Crystal record: Sc5In3 (P63/mcm)

This crystal was built from Sc5Al3 (P4/mmm) by replacing Al by In, then relaxing it anew from a structure of space group P63/mcm.

How was it computed?
The geometry is from PBEsol (Quantum ESPRESSO, 50 Ry cutoff) under symmetry constraints. Single-point runs followed with r2SCAN (VASP). Values from the machine-learned potential MACE-MPA-0 follow a separate relaxation.

Computing times, on virtual CPUs of a shared Intel Xeon server
Method | k-points | One run
PBEsol (Quantum ESPRESSO) | 5×5×6 | 4.6 min on 16 CPUs
r2SCAN (VASP) | 5×5×6 | not given
MACE-MPA-0 | n/a | under 1 s on 1 CPU
One run is the wall time to compute the 16-atom cell from scratch, at fixed geometry with those k-points, plus any analysis of its bands, orbitals and charges, which differs between methods.

The density of states is a broadened average over interpolated bands, and can be 20% or more from the value at the Fermi level itself.

Where are the atoms?
data_Sc5In3
_symmetry_space_group_name_H-M 'P63/mcm'
_symmetry_Int_Tables_number 193
_cell_length_a 8.441
_cell_length_b 8.441
_cell_length_c 5.984
_cell_angle_alpha 90
_cell_angle_beta 90
_cell_angle_gamma 120
loop_
_atom_site_label
_atom_site_fract_x
_atom_site_fract_y
_atom_site_fract_z
In1 0 0.5993 0.25
Sc1 0.3333 0.6667 0
Sc2 0 0.2341 0.25

What does the calculation predict?
Property | PBEsol | MACE-MPA-0 | r2SCAN
Formation energy (eV/atom) | −0.400 | −0.359 | n/a
Volume per atom (Å³) | 23.07 | 23.96 | n/a
Bulk modulus (GPa) | n/a | 63 | n/a
Density of states within 0.4 eV of E_F (states/eV per atom) | 1.19 | n/a | 0.99

It has no band gap in PBEsol, and the states at the Fermi level are mainly Sc d.

What is known of its stability?
At 0 K, MACE-MPA-0 finds no imaginary vibration in a supercell of 32 atoms. In PBEsol another structure, of space group C2/m, lies 3 meV/atom lower.